Computed properties of Sn2Ge3 (Imma)

The starting structure is that of Ge (Fd-3m), with 2/5 of the Ge replaced by Sn in one ordered arrangement.

The DFT code relaxed the cell in r2SCAN, with the DFT code's soft PAW datasets, plane waves to 500 eV, Gaussian smearing of 0.1 eV. A copy was also relaxed with PBEsol.

Computing times, on virtual CPUs of a shared AMD EPYC server
Method | k-points | One run
r2SCAN | 7×7×7 | 2.5 min on 1 CPU
PBEsol | 7×7×7 | 59 s on 1 CPU
HSE06 | 7×7×7 | 60 s on 16 CPUs
One run is the wall time to compute the 10-atom cell from scratch, at fixed geometry with those k-points, plus any analysis of its bands, orbitals and charges, which differs between methods.

For the thermal conductivity, force constants were fitted to randomly displaced supercells, with k-meshes of their own, for the phonons' Boltzmann equation with three-phonon, four-phonon and isotope scattering. The crystal is perfect, ordered and at its 0 K volume, and conduction and scattering by electrons are left out. With r2SCAN or PBEsol, half of about 90 measured crystals came within a fifth and nine in ten within a factor of 2, not counting the softest and most anharmonic, for which no value is given. Where a gap was too narrow for Born charges, long-range dipole forces are left out, which in tests changed a value by up to about 10%. A random alloy can conduct several times less than an ordered one, and tens of times less if its masses differ widely. A learned potential lacks long-range dipole forces, and is typically 10 to 25% from DFT.

The crystal is orthorhombic (Imma). Its primitive cell in POSCAR format:
Sn2Ge3
1.0
0 -4.2616 0
-4.2765 0 0
2.1382 -2.1308 -15.165
Ge Sn
6 4
Direct
0.3303 0.9197 0.8393
0.6697 0.0803 0.1607
0.1249 0.1251 0.2503
0.5222 0.7278 0.4556
0.4778 0.2722 0.5444
0.8751 0.8749 0.7497
0.2793 0.4707 0.9413
0.7207 0.5293 0.0587
0.0737 0.6763 0.3526
0.9263 0.3237 0.6474

At 0 K, r2SCAN finds no imaginary vibration at the zone centre. In r2SCAN it is unstable against its elements.

Property | r2SCAN | PBEsol
Formation energy (eV/atom) | 0.065 | 0.056
Volume per atom (Å³) | 27.64 | 27.48
Mean lattice thermal conductivity at 300 K (W/(m K)) | 20.3 | 15.0
Bulk modulus (GPa) | n/a | 54

It has no band gap in r2SCAN, and the states at the Fermi level are mainly Ge p and Sn p. It has none in HSE06 either.